Relaxed structures from a DFT study of interstitial Cl in GaAs (F-43m)

They can include metastable forms and reference structures, such as a clean host or a free molecule. Learned potentials proposed many of the starting structures, and made any amorphous part.

A periodic cell (As27ClGa27, charge +1), relaxed in HSE06:
55
Lattice="-8.502 0 8.502 0 8.502 8.502 -8.502 8.502 0" pbc="T T T"
Ga -5.672 5.667 0.013
Ga -2.816 0.297 2.823
Ga -2.838 5.649 2.837
Ga -5.679 2.853 2.857
Ga -5.696 8.478 2.855
As -4.268 4.256 4.264
As -7.097 7.05 4.265
As -9.859 9.993 4.32
Ga -11.123 5.528 5.621
Ga -2.865 2.856 5.681
Ga -5.695 5.637 5.692
Ga -0.012 5.676 5.678
Ga -8.481 8.482 5.68
Ga -2.855 8.48 5.694
Ga -6.115 0.341 6.113
As -7.098 4.198 7.1
As -9.904 7.063 7.07
As -4.265 7.05 7.094
As -12.734 9.907 7.13
As -7.068 9.93 7.068
As -9.907 12.724 7.087
Ga -8.504 5.636 8.505
Ga -11.352 8.423 8.514
Ga -5.68 8.482 8.478
Ga -14.22 11.252 8.51
Ga -8.508 11.291 8.502
Ga -11.372 14.096 8.473
Ga -8.73 17 8.732
As -12.729 12.583 9.83
As -9.921 4.242 9.928
As -12.776 7.062 9.949
As -7.069 7.065 9.905
As -9.905 9.842 9.903
As -4.311 9.987 9.859
As -7.092 12.722 9.904
As -15.647 9.893 9.975
As -10.088 15.457 10.086
Ga -5.612 5.543 11.13
Ga -11.327 11.234 11.326
Ga -8.516 8.427 11.35
Ga -16.966 11.402 11.378
Ga -8.475 14.097 11.367
As -12.177 15.246 12.191
As -7.126 9.908 12.73
As -9.824 12.578 12.726
As -9.948 7.063 12.775
As -12.764 9.879 12.763
As -15.527 12.815 12.751
Cl -13.824 15.385 13.853
Ga -14.151 11.343 14.15
Ga -8.504 11.252 14.216
As -12.742 12.801 15.534
As -9.968 9.892 15.644
As -15.841 15.581 15.851
Ga -11.366 11.395 16.972

A periodic cell (As27ClGa27, net moment 1 μB), relaxed in HSE06:
55
Lattice="-8.502 0 8.502 0 8.502 8.502 -8.502 8.502 0" pbc="T T T"
Ga -2.821 0.228 2.819
Ga -5.665 2.837 2.841
Ga -5.69 8.481 2.834
As -4.235 4.244 4.247
As -7.08 7.048 4.254
As -9.845 9.968 4.28
Ga -11.172 5.554 5.634
Ga -5.669 5.631 5.674
Ga -8.475 8.475 5.67
Ga -2.834 8.483 5.69
Ga -11.321 11.334 5.665
Ga -8.535 14.133 5.676
Ga -6.378 0.555 6.399
As -12.683 9.883 7.049
As -7.073 4.197 7.079
As -9.895 7.058 7.073
As -4.251 7.05 7.085
As -7.069 9.924 7.073
As -9.92 12.709 7.091
Ga -14.175 11.212 8.439
Ga -8.477 5.632 8.486
Ga -11.34 8.458 8.492
Ga -5.667 8.479 8.479
Ga -8.507 11.294 8.515
Ga -11.372 14.096 8.487
Ga -5.684 14.148 8.535
Ga -8.712 16.975 8.703
As -12.75 12.591 9.83
As -9.905 4.237 9.911
As -12.762 7.069 9.928
As -7.061 7.059 9.904
As -9.904 9.844 9.919
As -15.623 9.886 9.928
As -4.283 9.976 9.853
As -7.088 12.716 9.931
As -10.076 15.476 10.07
Ga -5.621 5.542 11.163
Ga -11.322 5.657 11.326
Ga -11.325 11.261 11.323
Ga -16.948 11.371 11.346
Ga -8.479 8.457 11.354
Ga -8.492 14.105 11.371
As -12.324 15.293 12.326
As -7.059 9.892 12.71
As -9.845 12.607 12.748
As -15.538 12.791 12.749
As -9.923 7.069 12.767
As -12.754 9.877 12.754
Cl -13.961 15.527 13.917
Ga -14.149 11.332 14.15
Ga -8.457 11.243 14.169
As -12.754 12.796 15.544
As -9.931 9.896 15.619
As -15.889 15.459 15.872
Ga -11.346 11.38 16.952

A periodic cell (As27ClGa27, charge -1), relaxed in HSE06:
55
Lattice="-8.502 0 8.502 0 8.502 8.502 -8.502 8.502 0" pbc="T T T"
Ga -0.015 0.009 0.017
Ga -2.849 2.844 0.039
Ga -5.684 5.677 0.048
Ga -2.841 0.052 2.846
Ga -5.685 2.846 2.847
Ga -8.483 5.677 2.848
Ga -2.845 5.682 2.847
Ga -0.039 2.842 2.852
Ga -5.679 8.493 2.853
As -4.266 4.265 4.268
As -7.099 7.101 4.266
As -9.928 9.932 4.272
Ga -5.686 0.048 5.689
Ga -8.495 2.844 5.681
Ga -2.846 2.847 5.688
Ga -11.35 5.7 5.687
Ga -5.687 5.683 5.689
Ga -0.046 5.677 5.687
Ga -8.518 8.508 5.693
Ga -2.85 8.494 5.681
Ga -5.704 11.337 5.706
As -7.101 4.258 7.103
As -9.922 7.103 7.112
As -4.262 7.101 7.103
As -12.764 9.93 7.105
As -7.116 9.906 7.12
As -9.925 12.762 7.108
Ga -5.68 2.842 8.493
Ga -8.514 5.684 8.52
Ga -2.844 5.676 8.486
Ga -11.342 8.507 8.515
Ga -5.69 8.506 8.523
Ga -8.516 11.33 8.519
As -12.763 12.765 9.821
As -9.93 4.261 9.933
As -12.768 7.1 9.935
As -7.103 7.099 9.932
As -15.596 9.934 9.94
As -9.912 9.904 9.919
As -4.267 9.932 9.931
As -7.103 12.762 9.928
As -9.936 15.592 9.941
Ga -8.51 8.505 11.347
Ga -11.329 11.335 11.326
Ga -5.678 5.693 11.354
As -9.932 7.1 12.772
As -12.766 9.838 12.769
As -7.101 9.931 12.769
As -15.713 12.764 12.774
Cl -12.768 12.782 12.767
As -9.824 12.768 12.765
As -12.764 15.734 12.77
As -9.936 9.934 15.599
As -15.598 15.593 15.601
As -12.769 12.767 15.714

A periodic cell (As27ClGa27, charge +1), relaxed in DD-RSH-CAM:
55
Lattice="-8.502 0 8.502 0 8.502 8.502 -8.502 8.502 0" pbc="T T T"
Ga -5.67 5.667 0.01
Ga -2.819 0.313 2.826
Ga -2.837 5.649 2.837
Ga -5.678 2.856 2.855
Ga -5.697 8.479 2.855
As -4.268 4.259 4.264
As -7.097 7.05 4.264
As -9.853 9.999 4.325
Ga -11.126 5.531 5.617
Ga -2.864 2.859 5.68
Ga -5.696 5.638 5.693
Ga -0.01 5.677 5.676
Ga -8.48 8.481 5.682
Ga -2.855 8.48 5.694
Ga -6.115 0.335 6.113
As -7.099 4.197 7.1
As -9.905 7.063 7.071
As -4.264 7.05 7.094
As -12.727 9.901 7.123
As -7.067 9.931 7.067
As -9.903 12.726 7.086
Ga -8.504 5.637 8.505
Ga -11.352 8.42 8.515
Ga -5.682 8.481 8.477
Ga -14.218 11.245 8.504
Ga -8.508 11.29 8.502
Ga -11.372 14.095 8.473
Ga -8.74 16.998 8.742
As -12.729 12.579 9.828
As -9.921 4.24 9.927
As -7.07 7.065 9.906
As -9.905 9.841 9.902
As -4.316 9.992 9.852
As -7.091 12.724 9.9
As -12.778 7.062 9.95
As -15.648 9.892 9.973
As -10.1 15.454 10.099
Ga -5.609 5.547 11.132
Ga -8.518 8.424 11.35
Ga -11.326 11.234 11.326
Ga -16.963 11.406 11.379
Ga -8.475 14.096 11.367
As -12.18 15.257 12.194
As -7.118 9.901 12.723
As -9.822 12.574 12.726
As -9.95 7.063 12.777
As -12.764 9.88 12.763
As -15.522 12.82 12.751
Cl -13.827 15.38 13.856
Ga -8.498 11.244 14.215
Ga -14.151 11.344 14.15
As -12.741 12.805 15.53
As -9.966 9.891 15.645
As -15.847 15.577 15.857
Ga -11.366 11.398 16.969

A periodic cell (As27ClGa27, net moment 1 μB), relaxed in DD-RSH-CAM:
55
Lattice="-8.502 0 8.502 0 8.502 8.502 -8.502 8.502 0" pbc="T T T"
Ga -2.824 0.244 2.822
Ga -5.662 2.838 2.841
Ga -5.691 8.483 2.834
As -4.235 4.247 4.247
As -7.08 7.048 4.253
As -9.837 9.972 4.284
Ga -11.175 5.558 5.631
Ga -5.67 5.632 5.676
Ga -8.474 8.474 5.673
Ga -2.835 8.485 5.691
Ga -11.322 11.335 5.662
Ga -8.535 14.132 5.671
Ga -6.381 0.545 6.4
As -12.68 9.87 7.035
As -7.072 4.197 7.079
As -9.896 7.058 7.074
As -4.251 7.051 7.085
As -7.069 9.925 7.073
As -9.918 12.71 7.092
Ga -14.173 11.204 8.43
Ga -8.476 5.632 8.487
Ga -11.34 8.456 8.493
Ga -5.669 8.477 8.478
Ga -8.507 11.293 8.516
Ga -11.374 14.095 8.489
Ga -5.679 14.147 8.535
Ga -8.719 16.976 8.711
As -4.287 9.98 9.845
As -12.754 12.586 9.827
As -9.904 4.236 9.911
As -12.762 7.07 9.929
As -7.062 7.059 9.905
As -9.905 9.843 9.92
As -15.623 9.887 9.925
As -7.088 12.717 9.93
As -10.087 15.475 10.081
Ga -14.119 14.048 11.165
Ga -11.32 5.657 11.324
Ga -11.326 11.262 11.323
Ga -16.944 11.374 11.346
Ga -8.479 8.455 11.355
Ga -8.493 14.105 11.372
As -12.329 15.306 12.331
As -7.045 9.881 12.706
As -15.534 12.795 12.749
As -9.925 7.071 12.767
As -12.754 9.878 12.754
As -9.843 12.603 12.751
Cl -13.966 15.522 13.923
Ga -14.149 11.333 14.15
Ga -8.448 11.235 14.168
As -12.755 12.8 15.54
As -9.929 9.897 15.618
As -15.894 15.454 15.878
Ga -11.346 11.383 16.948

A periodic cell (As27ClGa27, charge -1), relaxed in DD-RSH-CAM:
55
Lattice="-8.502 0 8.502 0 8.502 8.502 -8.502 8.502 0" pbc="T T T"
Ga -0.015 0.009 0.017
Ga -2.848 2.843 0.038
Ga -5.685 5.678 0.048
Ga -2.84 0.052 2.845
Ga -5.685 2.846 2.847
Ga -8.483 5.678 2.847
Ga -2.845 5.682 2.846
Ga -0.038 2.842 2.851
Ga -5.68 8.493 2.853
As -4.266 4.266 4.268
As -7.1 7.102 4.267
As -9.928 9.932 4.273
Ga -5.687 0.048 5.69
Ga -8.495 2.844 5.682
Ga -2.846 2.847 5.688
Ga -11.352 5.698 5.684
Ga -5.687 5.683 5.69
Ga -0.046 5.678 5.688
Ga -8.519 8.507 5.694
Ga -2.85 8.495 5.682
Ga -5.701 11.339 5.704
As -7.101 4.259 7.104
As -9.924 7.1 7.109
As -4.263 7.101 7.103
As -12.763 9.93 7.106
As -7.113 9.908 7.118
As -9.925 12.761 7.109
Ga -5.681 2.841 8.493
Ga -8.514 5.685 8.52
Ga -2.843 5.678 8.486
Ga -11.341 8.506 8.515
Ga -5.69 8.505 8.524
Ga -8.516 11.329 8.519
As -12.763 12.766 9.821
As -9.93 4.261 9.933
As -12.767 7.101 9.934
As -7.101 7.096 9.934
As -15.596 9.933 9.94
As -9.915 9.905 9.922
As -4.268 9.932 9.931
As -7.104 12.761 9.928
As -9.936 15.592 9.94
Ga -8.509 8.504 11.346
Ga -11.331 11.338 11.328
Ga -5.675 5.691 11.357
As -9.932 7.101 12.771
As -12.766 9.838 12.769
As -7.102 9.931 12.768
As -15.713 12.765 12.774
Cl -12.767 12.78 12.767
As -9.825 12.769 12.765
As -12.764 15.734 12.77
As -9.936 9.934 15.599
As -15.598 15.593 15.601
As -12.769 12.767 15.714

A periodic cell (As27ClGa27, atomic moments summing to 0.5 μB), relaxed in r2SCAN:
55
Lattice="-8.502 0 8.502 0 8.502 8.502 -8.502 8.502 0" pbc="T T T"
Ga -5.643 2.841 2.838
Ga -8.496 11.345 2.847
Ga -2.814 0.041 2.857
As -7.083 7.083 4.233
As -9.883 9.925 4.25
As -4.219 4.248 4.252
Ga -5.656 5.666 5.638
Ga -11.33 5.701 5.681
Ga -8.469 8.514 5.673
Ga -11.286 11.357 5.664
Ga -5.679 0.196 5.861
As -7.12 4.277 7.044
As -9.769 12.727 7.014
As -9.887 7.096 7.093
As -4.23 7.057 7.061
As -7.003 9.908 7.063
As -12.677 10.032 7.203
Ga -11.202 14.124 8.326
Ga -11.317 2.848 8.496
Ga -5.839 2.823 8.487
Ga -14.146 5.685 8.5
Ga -8.489 5.681 8.522
Ga -11.279 8.502 8.527
Ga -5.611 8.496 8.48
Ga -0.048 8.466 8.516
Ga -8.411 11.307 8.491
As -12.398 12.298 9.507
As -9.9 4.257 9.927
As -12.715 7.089 9.918
As -7.03 7.105 9.853
As -9.748 9.823 9.919
As -15.632 9.882 9.938
As -4.224 9.928 9.913
As -7.05 12.76 9.919
As -9.966 15.547 9.925
Cl -12.722 13.884 11.053
Ga -11.305 5.677 11.349
Ga -14.151 8.491 11.321
Ga -11.169 11.155 11.316
Ga -8.501 14.157 11.318
Ga -8.391 8.438 11.354
Ga -6.229 6.378 12.03
As -12.719 9.9 12.723
As -9.94 12.752 12.727
As -9.867 7.073 12.757
As -7.066 9.956 12.776
As -15.561 12.703 12.754
As -12.673 15.894 13.021
Ga -11.316 8.473 14.146
Ga -14.118 11.34 14.145
Ga -8.54 11.339 14.143
Ga -16.909 14.164 14.132
As -9.927 9.908 15.58
As -12.733 12.766 15.581
As -15.576 15.615 15.618
